Ni2AuCuSn4 (P-3m1)

The starting structure is that of NiAuSn2 (P-3m1), with 1/2 of the Au replaced by Cu in one ordered arrangement.

Method
The geometry is from r2SCAN (our DFT code, 500 eV cutoff) under symmetry constraints. Single-point runs followed with the hybrid HSE06 (our DFT code). Values from PBEsol (our DFT code) and the machine-learned potential MACE-MPA-0 follow a separate relaxation.

Computing times, on virtual CPUs of a shared AMD EPYC server
Method | k-points | One run
r2SCAN (our DFT code) | 11×11×4 | 68 s on 1 CPU
r2SCAN (VASP) | 11×11×4 | not given
PBEsol (our DFT code) | 11×11×4 | 54 s on 1 CPU
r2SCAN+rVV10 (our DFT code) | 11×11×4 | 2 min on 2 CPUs
HSE06 (our DFT code) | 10×10×4 | 2.3 min on 12 CPUs
MACE-MPA-0 | n/a | under 1 s on 1 CPU
One run is the wall time to compute the 8-atom cell from scratch, at fixed geometry with those k-points, plus any analysis of its bands, orbitals and charges, which differs between methods.

The properties listed below are for a state with no moment on Ni. HSE06 tends to make a metal's bands too wide and its moments too large, so a GGA is often nearer to measurement. The density of states is a broadened average over interpolated bands, and can be 20% or more from the value at the Fermi level itself.

Structure
data_Ni2AuCuSn4
_symmetry_space_group_name_H-M 'P-3m1'
_symmetry_Int_Tables_number 164
_cell_length_a 4.068
_cell_length_b 4.068
_cell_length_c 10.388
_cell_angle_alpha 90
_cell_angle_beta 90
_cell_angle_gamma 120
loop_
_atom_site_label
_atom_site_fract_x
_atom_site_fract_y
_atom_site_fract_z
Ni1 0 0 0.2414
Cu1 0 0 0
Sn1 0.3333 0.6667 0.1278
Sn2 0.6667 0.3333 0.3483
Au1 0 0 0.5

Properties
Property | r2SCAN | HSE06 | PBEsol | MACE-MPA-0
Formation energy (eV/atom) | −0.155 | n/a | −0.237 | −0.188
Volume per atom (Å³) | 18.61 | n/a | 18.31 | 19.37
Bulk modulus (GPa) | n/a | n/a | 112 | 86
Density of states at E_F (states/eV per atom) | 0.40 | 0.31 | 0.43 | n/a
Shear modulus (GPa) | n/a | n/a | 45 | 35
Debye temperature from elasticity (K) | n/a | n/a | 272 | 242
Highest phonon at Γ (cm⁻¹) | n/a | n/a | 241 | 213

It has no band gap in r2SCAN, and the states at the Fermi level are mainly Sn p and Ni d. It has none in HSE06 either.

Stability
At 0 K, PBEsol finds no imaginary vibration at the zone centre.